Triclinic Mg2ScWS5O from first principles

Mg2ScWS5O was modelled from Mg2ScWO6 (P1) by replacing 83.3% of the O by S in an ordered pattern.

Method
r2SCAN: meta-GGA DFT (our DFT code), gave the structure
HSE06: hybrid DFT (our DFT code), relaxed for itself
PBEsol: plane-wave DFT (our DFT code), relaxed for itself

Computing times, on virtual CPUs of a shared AMD EPYC server
Method | k-points | One run
r2SCAN (our DFT code) | 7×7×7 | 2.4 min on 2 CPUs
PBEsol (our DFT code) | 7×7×7 | 2.3 min on 1 CPU
SCAN+rVV10 (VASP) | 7×7×7 | not given
r2SCAN+D3(BJ)-ATM (our DFT code) | 7×7×7 | 2.4 min on 1 CPU
HSE06 (our DFT code) | 7×7×7 | 3.1 min on 8 CPUs
One run is the wall time to compute the 10-atom cell from scratch, at fixed geometry with those k-points, plus any analysis of its bands, orbitals and charges, which differs between methods.

The formation energy's elemental references include the S8 molecule. HSE06 tends to make a metal's bands too wide and its moments too large, so a GGA is often nearer to measurement. The density of states is a broadened average over interpolated bands, and can be 20% or more from the value at the Fermi level itself.

Structure
{"space_group": "P1 (No. 1)", "abc_angstrom": [6.118, 6.233, 6.415], "angles": [62.93, 66.22, 60.64], "sites": [["S", "1a", 0.5503, 0.3234, 0.1642], ["S", "1a", 0.1147, 0.4164, 0.6657], ["S", "1a", 0.2964, 0.95, 0.1587], ["S", "1a", 0.8241, 0.0973, 0.6471], ["S", "1a", 0.9269, 0.5771, 0.1762], ["O", "1a", 0.4307, 0.8432, 0.6246], ["Mg", "1a", 0.9533, 0.0039, 0.0146], ["Mg", "1a", 0.5088, 0.5484, 0.4787], ["Sc", "1a", 0.6798, 0.7113, 0.8679], ["W", "1a", 0.2326, 0.1551, 0.4324]]}

Properties
Property | r2SCAN | HSE06 | PBEsol
Formation energy (eV/atom) | −1.493 | −1.372 | −1.338
Volume per atom (Å³) | 18.46 | 18.42 | 18.00
Bulk modulus (GPa) | n/a | n/a | 81
Density of states within 0.4 eV of E_F (states/eV per atom) | 0.29 | 0.21 | 0.36

It has no band gap in r2SCAN, and the states at the Fermi level are mainly W d. It has none in HSE06 either.

Stability
At 0 K, r2SCAN finds no imaginary vibration at the zone centre. Its r2SCAN energy of mixing from Mg2ScWO6 and Mg2ScWS6 in the R3 structure is +55 meV/atom.